Relaxed structures: BeMg3S2Se2

Biaxial strain was applied to BeMg3S2Se2 in the (10-10) plane. Positive strain is tensile. Indices refer to the conventional cell of the ordered crystal (R3m). The atoms and the rest of the lattice relaxed, so that the only stress is the imposed one.

BeMg3S2Se2 (R3m), relaxed in HSE06 (VASP):
{"group": "R3m", "cell": {"a": 3.944, "c": 39.491}, "sites": [["Be", "3a", 0, 0, 0.7501], ["Mg", "3a", 0, 0, 0.0017], ["Mg", "3a", 0, 0, 0.2514], ["Mg", "3a", 0, 0, 0.4936], ["S", "3a", 0, 0, 0.4318], ["S", "3a", 0, 0, 0.9401], ["Se", "3a", 0, 0, 0.1868], ["Se", "3a", 0, 0, 0.6944]]}

BeMg3S2Se2 (R3m), -0.75% biaxial strain in the (10-10) plane, relaxed in HSE06 (VASP):
{"group": "Cm", "cell": {"a": 6.894, "b": 3.914, "c": 13.254, "beta": 99.69}, "sites": [["Be", "2a", 0.2446, 0, 0.7494], ["Mg", "2a", 0.0091, 0.5, 0.5187], ["Mg", "2a", 0.2499, 0.5, 0.2456], ["Mg", "2a", 0.4987, 0.5, 0.9946], ["S", "2a", 0.0597, 0, 0.18], ["S", "2a", 0.0694, 0.5, 0.7049], ["Se", "2a", 0.3044, 0, 0.9172], ["Se", "2a", 0.3143, 0.5, 0.4397]]}

BeMg3S2Se2 (R3m), -0.75% biaxial strain in the (10-10) plane, relaxed in PBEsol (VASP):
{"group": "Cm", "cell": {"a": 6.864, "b": 3.899, "c": 13.266, "beta": 99.59}, "sites": [["Be", "2a", 0.2462, 0, 0.7484], ["Mg", "2a", 0.0085, 0.5, 0.5197], ["Mg", "2a", 0.2498, 0.5, 0.2459], ["Mg", "2a", 0.4991, 0.5, 0.9949], ["S", "2a", 0.0595, 0, 0.1798], ["S", "2a", 0.069, 0.5, 0.7057], ["Se", "2a", 0.3045, 0, 0.9161], ["Se", "2a", 0.3135, 0.5, 0.4395]]}

BeMg3S2Se2 (R3m), -0.75% biaxial strain in the (10-10) plane, relaxed in r2SCAN (VASP):
{"group": "Cm", "cell": {"a": 6.898, "b": 3.918, "c": 13.244, "beta": 99.69}, "sites": [["Be", "2a", 0.2446, 0, 0.7494], ["Mg", "2a", 0.0087, 0.5, 0.5181], ["Mg", "2a", 0.2499, 0.5, 0.2455], ["Mg", "2a", 0.4988, 0.5, 0.9949], ["S", "2a", 0.0598, 0, 0.1803], ["S", "2a", 0.0692, 0.5, 0.7044], ["Se", "2a", 0.3047, 0, 0.9178], ["Se", "2a", 0.3142, 0.5, 0.4396]]}

BeMg3S2Se2 (R3m), -1.5% biaxial strain in the (10-10) plane, relaxed in HSE06 (VASP):
{"group": "Cm", "cell": {"a": 6.992, "b": 3.885, "c": 13.152, "beta": 99.66}, "sites": [["Be", "2a", 0.2329, 0, 0.7496], ["Mg", "2a", 0.0139, 0.5, 0.5179], ["Mg", "2a", 0.2523, 0.5, 0.2449], ["Mg", "2a", 0.4991, 0.5, 0.9943], ["S", "2a", 0.0601, 0, 0.1805], ["S", "2a", 0.0722, 0.5, 0.7049], ["Se", "2a", 0.3026, 0, 0.9179], ["Se", "2a", 0.3169, 0.5, 0.4399]]}

BeMg3S2Se2 (R3m), -1.5% biaxial strain in the (10-10) plane, relaxed in PBEsol (VASP):
{"group": "Cm", "cell": {"a": 6.932, "b": 3.87, "c": 13.159, "beta": 99.43}, "sites": [["Be", "2a", 0.2413, 0, 0.7481], ["Mg", "2a", 0.011, 0.5, 0.5192], ["Mg", "2a", 0.251, 0.5, 0.2454], ["Mg", "2a", 0.4998, 0.5, 0.9947], ["S", "2a", 0.0593, 0, 0.1803], ["S", "2a", 0.0696, 0.5, 0.706], ["Se", "2a", 0.3036, 0, 0.9166], ["Se", "2a", 0.3145, 0.5, 0.4398]]}

BeMg3S2Se2 (R3m), -1.5% biaxial strain in the (10-10) plane, relaxed in r2SCAN (VASP):
{"group": "Cm", "cell": {"a": 7.027, "b": 3.888, "c": 13.145, "beta": 99.75}, "sites": [["Be", "2a", 0.2266, 0, 0.7502], ["Mg", "2a", 0.0159, 0.5, 0.5169], ["Mg", "2a", 0.2532, 0.5, 0.2447], ["Mg", "2a", 0.499, 0.5, 0.9946], ["S", "2a", 0.0605, 0, 0.1809], ["S", "2a", 0.074, 0.5, 0.7041], ["Se", "2a", 0.3022, 0, 0.9189], ["Se", "2a", 0.3186, 0.5, 0.4398]]}

BeMg3S2Se2 (R3m), -2.25% biaxial strain in the (10-10) plane, relaxed in HSE06 (VASP):
{"group": "Cm", "cell": {"a": 7.311, "b": 3.855, "c": 13.089, "beta": 100.58}, "sites": [["Be", "2a", 0.3079, 0.5, 0.2449], ["Mg", "2a", 0.0064, 0, 0.0057], ["Mg", "2a", 0.2417, 0, 0.7571], ["Mg", "2a", 0.4676, 0, 0.4866], ["S", "2a", 0.4071, 0, 0.2987], ["S", "2a", 0.4396, 0.5, 0.8183], ["Se", "2a", 0.1707, 0, 0.5607], ["Se", "2a", 0.209, 0.5, 0.0781]]}

BeMg3S2Se2 (R3m), -2.25% biaxial strain in the (10-10) plane, relaxed in PBEsol (VASP):
{"group": "Cm", "cell": {"a": 7.017, "b": 3.84, "c": 13.054, "beta": 99.31}, "sites": [["Be", "2a", 0.2339, 0, 0.7482], ["Mg", "2a", 0.0007, 0, 0.9943], ["Mg", "2a", 0.014, 0.5, 0.5185], ["Mg", "2a", 0.2528, 0.5, 0.2448], ["S", "2a", 0.0594, 0, 0.1809], ["S", "2a", 0.0708, 0.5, 0.7061], ["Se", "2a", 0.3027, 0, 0.9172], ["Se", "2a", 0.3157, 0.5, 0.44]]}

BeMg3S2Se2 (R3m), -2.25% biaxial strain in the (10-10) plane, relaxed in r2SCAN (VASP):
{"group": "Cm", "cell": {"a": 7.302, "b": 3.858, "c": 13.076, "beta": 100.5}, "sites": [["Be", "2a", 0.191, 0, 0.7551], ["Mg", "2a", 0.0315, 0.5, 0.5131], ["Mg", "2a", 0.2585, 0.5, 0.2429], ["Mg", "2a", 0.4944, 0.5, 0.9945], ["S", "2a", 0.0609, 0, 0.1819], ["S", "2a", 0.0925, 0.5, 0.7011], ["Se", "2a", 0.2923, 0, 0.9222], ["Se", "2a", 0.3289, 0.5, 0.4392]]}

BeMg3S2Se2 (R3m), -2.25% biaxial strain in the (10-10) plane, other dimensions held, relaxed in HSE06 (VASP):
{"group": "Cm", "cell": {"a": 6.831, "b": 3.855, "c": 13.067, "beta": 100.04}, "sites": [["Be", "2a", 0.2566, 0.5, 0.2518], ["Mg", "2a", 0.2483, 0, 0.7544], ["Mg", "2a", 0.4915, 0, 0.481], ["Mg", "2a", 0.4986, 0.5, 0.0051], ["S", "2a", 0.4322, 0, 0.2946], ["S", "2a", 0.44, 0.5, 0.8196], ["Se", "2a", 0.188, 0, 0.5603], ["Se", "2a", 0.1947, 0.5, 0.0831]]}

BeMg3S2Se2 (R3m), -2.25% biaxial strain in the (10-10) plane, other dimensions held, relaxed in PBEsol (VASP):
{"group": "Cm", "cell": {"a": 6.805, "b": 3.84, "c": 13.081, "beta": 99.99}, "sites": [["Be", "2a", 0.2446, 0, 0.7472], ["Mg", "2a", 0.0022, 0, 0.9951], ["Mg", "2a", 0.0077, 0.5, 0.52], ["Mg", "2a", 0.2519, 0.5, 0.2459], ["S", "2a", 0.0599, 0, 0.1802], ["S", "2a", 0.0674, 0.5, 0.7063], ["Se", "2a", 0.3055, 0, 0.9158], ["Se", "2a", 0.3107, 0.5, 0.4395]]}

BeMg3S2Se2 (R3m), -2.25% biaxial strain in the (10-10) plane, other dimensions held, relaxed in r2SCAN (VASP):
{"group": "Cm", "cell": {"a": 6.837, "b": 3.858, "c": 13.058, "beta": 100.05}, "sites": [["Be", "2a", 0.2432, 0, 0.7482], ["Mg", "2a", 0.0015, 0, 0.9951], ["Mg", "2a", 0.0084, 0.5, 0.5183], ["Mg", "2a", 0.2516, 0.5, 0.2455], ["S", "2a", 0.0601, 0, 0.1807], ["S", "2a", 0.0677, 0.5, 0.7049], ["Se", "2a", 0.3055, 0, 0.9176], ["Se", "2a", 0.3121, 0.5, 0.4396]]}
